Relaxed structures: Mg2PtAg

In Mg2PtAg, every Pt atom was replaced by Ni, Pd or Au. Each began in the structure of Mg2PtAg, and the atoms and the lattice relaxed within its symmetry.

Mg2PtAg (Fm-3m), relaxed in r2SCAN (VASP):
{"group": "Fm-3m", "cell": {"a": 6.42}, "sites": [["Ag", "4b", 0, 0, 0.5], ["Mg", "8c", 0.25, 0.25, 0.25], ["Pt", "4a", 0, 0, 0]]}

Mg2PtAg (Fm-3m), relaxed in PBEsol (VASP):
{"group": "Fm-3m", "cell": {"a": 6.4}, "sites": [["Ag", "4b", 0, 0, 0.5], ["Mg", "8c", 0.25, 0.25, 0.25], ["Pt", "4a", 0, 0, 0]]}

Mg2PtAg (Fm-3m), relaxed in LDA (Quantum ESPRESSO):
{"group": "Fm-3m", "cell": {"a": 6.321}, "sites": [["Ag", "4b", 0, 0, 0.5], ["Mg", "8c", 0.25, 0.25, 0.25], ["Pt", "4a", 0, 0, 0]]}

Mg2PtAg (Fm-3m), relaxed in SCAN (VASP):
{"group": "Fm-3m", "cell": {"a": 6.359}, "sites": [["Ag", "4b", 0, 0, 0.5], ["Mg", "8c", 0.25, 0.25, 0.25], ["Pt", "4a", 0, 0, 0]]}

Mg2NiAg (Fm-3m), relaxed in SCAN (VASP):
{"group": "Fm-3m", "cell": {"a": 6.268}, "sites": [["Ag", "4b", 0, 0, 0.5], ["Mg", "8c", 0.25, 0.25, 0.25], ["Ni", "4a", 0, 0, 0]]}

Mg2PdAg (Fm-3m), relaxed in r2SCAN (VASP):
{"group": "Fm-3m", "cell": {"a": 6.45}, "sites": [["Ag", "4b", 0, 0, 0.5], ["Mg", "8c", 0.25, 0.25, 0.25], ["Pd", "4a", 0, 0, 0]]}

Mg2PdAg (Fm-3m), relaxed in PBEsol (VASP):
{"group": "Fm-3m", "cell": {"a": 6.424}, "sites": [["Ag", "4b", 0, 0, 0.5], ["Mg", "8c", 0.25, 0.25, 0.25], ["Pd", "4a", 0, 0, 0]]}

Mg2PdAg (Fm-3m), relaxed in LDA (Quantum ESPRESSO):
{"group": "Fm-3m", "cell": {"a": 6.334}, "sites": [["Ag", "4b", 0, 0, 0.5], ["Mg", "8c", 0.25, 0.25, 0.25], ["Pd", "4a", 0, 0, 0]]}

Mg2NiAg (Fm-3m), held on the lattice of Mg2PtAg, spin-polarized, relaxed in r2SCAN (VASP):
{"group": "Fm-3m", "cell": {"a": 6.42}, "sites": [["Ag", "4b", 0, 0, 0.5], ["Mg", "8c", 0.25, 0.25, 0.25], ["Ni", "4a", 0, 0, 0]]}

Mg2NiAg (Fm-3m), held on the lattice of Mg2PtAg, spin-polarized, relaxed in PBEsol (VASP):
{"group": "Fm-3m", "cell": {"a": 6.4}, "sites": [["Ag", "4b", 0, 0, 0.5], ["Mg", "8c", 0.25, 0.25, 0.25], ["Ni", "4a", 0, 0, 0]]}

Mg2NiAg (Fm-3m), held on the lattice of Mg2PtAg, spin-polarized, relaxed in LDA (Quantum ESPRESSO):
{"group": "Fm-3m", "cell": {"a": 6.321}, "sites": [["Ag", "4b", 0, 0, 0.5], ["Mg", "8c", 0.25, 0.25, 0.25], ["Ni", "4a", 0, 0, 0]]}
